Sc2Ir4SnGe (P4/nmm)

Sc2Ir4SnGe was modelled from ScIr2Sn (I4/mmm) by making a 2 + 2 superlattice of Sn and Ge (001) planes.

We optimised the atoms and lattice with plane-wave r2SCAN in our DFT code, keeping the symmetry. We then ran the hybrid HSE06 (our DFT code) on the result. For comparison we relaxed it with PBEsol (our DFT code).

Computing times, on virtual CPUs of a shared AMD EPYC server
Method | k-points | One run
r2SCAN (our DFT code) | 7×7×2 | 73 s on 1 CPU
r2SCAN (GPAW) | 7×7×2 | not given
PBEsol (our DFT code) | 7×7×2 | 36 s on 1 CPU
HSE06 (our DFT code) | 7×7×2 | 72 s on 8 CPUs
One run is the wall time to compute the 16-atom cell from scratch, at fixed geometry with those k-points, plus any analysis of its bands, orbitals and charges, which differs between methods.

HSE06 tends to make a metal's bands too wide and its moments too large, so a GGA is often nearer to measurement. The density of states is a broadened average over interpolated bands, and can be 20% or more from the value at the Fermi level itself. A review of the runs doubts the density of states, as the k-mesh, or the interpolation on it, may be too coarse.

{"space_group": "P4/nmm (No. 129, origin choice 1)", "abc_angstrom": [4.218, 4.218, 14.231], "angles": [90, 90, 90], "sites": [["Sc", "2c", 0, 0.5, 0.1201], ["Sc", "2c", 0.5, 0, 0.371], ["Ge", "2c", 0.5, 0, 0.1217], ["Sn", "2c", 0, 0.5, 0.3703], ["Ir", "2a", 0, 0, 0], ["Ir", "2b", 0, 0, 0.5], ["Ir", "4f", 0, 0, 0.2393]]}

At 0 K, PBEsol finds no imaginary vibration at the zone centre, though the machine-learned potential SevenNet-0 finds it unstable against strain.

Formation energy (eV/atom): r2SCAN gives −0.735, PBEsol gives −0.693
Volume per atom (Å³): r2SCAN gives 15.83, PBEsol gives 15.59
Bulk modulus (GPa): PBEsol gives 210
Density of states within 0.4 eV of E_F (states/eV per atom): r2SCAN gives 0.17, HSE06 gives 0.13, PBEsol gives 0.20
Shear modulus (GPa): PBEsol gives 90
Debye temperature from elasticity (K): PBEsol gives 339

It has no band gap in r2SCAN. It has none in HSE06 either. With 9×9×3 k-points in place of 7×7×2, r2SCAN gives a density of states within 0.4 eV of E_F of 0.21 states/eV per atom.